Relaxed structures: WMoSe2Te2

In WMoSe2Te2, every W atom was replaced by Ti, Nb or Pt. Each began in the structure of WMoSe2Te2, and the atoms and the lattice relaxed within its symmetry.

WMoSe2Te2 (P3m1), relaxed in LDA (VASP):
{"group": "P3m1", "cell": {"a": 3.367, "c": 13.322}, "sites": [["Mo", "1a", 0, 0, 0.7346], ["Se", "1a", 0, 0, 0.3868], ["Se", "1b", "1/3", "2/3", 0.6141], ["Te", "1a", 0, 0, 0.1251], ["Te", "1b", "1/3", "2/3", 0.8741], ["W", "1b", "1/3", "2/3", 0.2653]]}

TiMoSe2Te2 (P3m1), relaxed in r2SCAN+D3(BJ) (our DFT code):
{"group": "P3m1", "cell": {"a": 3.508, "c": 13.419}, "sites": [["Mo", "1a", 0, 0, 0.7326], ["Se", "1a", 0, 0, 0.3827], ["Se", "1b", "1/3", "2/3", 0.6157], ["Te", "1a", 0, 0, 0.1296], ["Te", "1b", "1/3", "2/3", 0.8682], ["Ti", "1b", "1/3", "2/3", 0.2712]]}

TiMoSe2Te2 (P3m1), relaxed in PBE+D3(BJ) (our DFT code):
{"group": "P3m1", "cell": {"a": 3.455, "c": 13.149}, "sites": [["Mo", "1a", 0, 0, 0.7334], ["Se", "1a", 0, 0, 0.3865], ["Se", "1b", "1/3", "2/3", 0.6125], ["Te", "1a", 0, 0, 0.1228], ["Te", "1b", "1/3", "2/3", 0.8744], ["Ti", "1b", "1/3", "2/3", 0.2705]]}

TiMoSe2Te2 (P3m1), relaxed in LDA (VASP):
{"group": "P3m1", "cell": {"a": 3.423, "c": 13.208}, "sites": [["Mo", "1a", 0, 0, 0.7323], ["Se", "1a", 0, 0, 0.386], ["Se", "1b", "1/3", "2/3", 0.6127], ["Te", "1a", 0, 0, 0.1253], ["Te", "1b", "1/3", "2/3", 0.8718], ["Ti", "1b", "1/3", "2/3", 0.2718]]}

PtMoSe2Te2 (P3m1), relaxed in r2SCAN+D3(BJ) (our DFT code):
{"group": "P3m1", "cell": {"a": 3.51, "c": 13.089}, "sites": [["Mo", "1a", 0, 0, 0.7306], ["Pt", "1b", "1/3", "2/3", 0.2698], ["Se", "1a", 0, 0, 0.3862], ["Se", "1b", "1/3", "2/3", 0.6105], ["Te", "1a", 0, 0, 0.1335], ["Te", "1b", "1/3", "2/3", 0.8695]]}

PtMoSe2Te2 (P3m1), relaxed in PBE+D3(BJ) (our DFT code):
{"group": "P3m1", "cell": {"a": 3.463, "c": 12.839}, "sites": [["Mo", "1a", 0, 0, 0.7308], ["Pt", "1b", "1/3", "2/3", 0.2707], ["Se", "1a", 0, 0, 0.3917], ["Se", "1b", "1/3", "2/3", 0.6067], ["Te", "1a", 0, 0, 0.1254], ["Te", "1b", "1/3", "2/3", 0.8747]]}

PtMoSe2Te2 (P3m1), relaxed in LDA (VASP):
{"group": "P3m1", "cell": {"a": 3.443, "c": 12.875}, "sites": [["Mo", "1a", 0, 0, 0.7289], ["Pt", "1b", "1/3", "2/3", 0.2725], ["Se", "1a", 0, 0, 0.3917], ["Se", "1b", "1/3", "2/3", 0.6063], ["Te", "1a", 0, 0, 0.1296], ["Te", "1b", "1/3", "2/3", 0.8711]]}

TiMoSe2Te2 (P3m1), held on the lattice of WMoSe2Te2, relaxed in r2SCAN+D3(BJ) (our DFT code):
{"group": "P3m1", "cell": {"a": 3.415, "c": 13.604}, "sites": [["Mo", "1a", 0, 0, 0.7324], ["Se", "1a", 0, 0, 0.3839], ["Se", "1b", "1/3", "2/3", 0.6148], ["Te", "1a", 0, 0, 0.1288], ["Te", "1b", "1/3", "2/3", 0.8687], ["Ti", "1b", "1/3", "2/3", 0.2714]]}

TiMoSe2Te2 (P3m1), held on the lattice of WMoSe2Te2, relaxed in PBE+D3(BJ) (our DFT code):
{"group": "P3m1", "cell": {"a": 3.387, "c": 13.257}, "sites": [["Mo", "1a", 0, 0, 0.7332], ["Se", "1a", 0, 0, 0.3881], ["Se", "1b", "1/3", "2/3", 0.6114], ["Te", "1a", 0, 0, 0.1216], ["Te", "1b", "1/3", "2/3", 0.8749], ["Ti", "1b", "1/3", "2/3", 0.2708]]}

TiMoSe2Te2 (P3m1), held on the lattice of WMoSe2Te2, relaxed in LDA (VASP):
{"group": "P3m1", "cell": {"a": 3.368, "c": 13.323}, "sites": [["Mo", "1a", 0, 0, 0.7321], ["Se", "1a", 0, 0, 0.3871], ["Se", "1b", "1/3", "2/3", 0.612], ["Te", "1a", 0, 0, 0.1249], ["Te", "1b", "1/3", "2/3", 0.872], ["Ti", "1b", "1/3", "2/3", 0.2719]]}
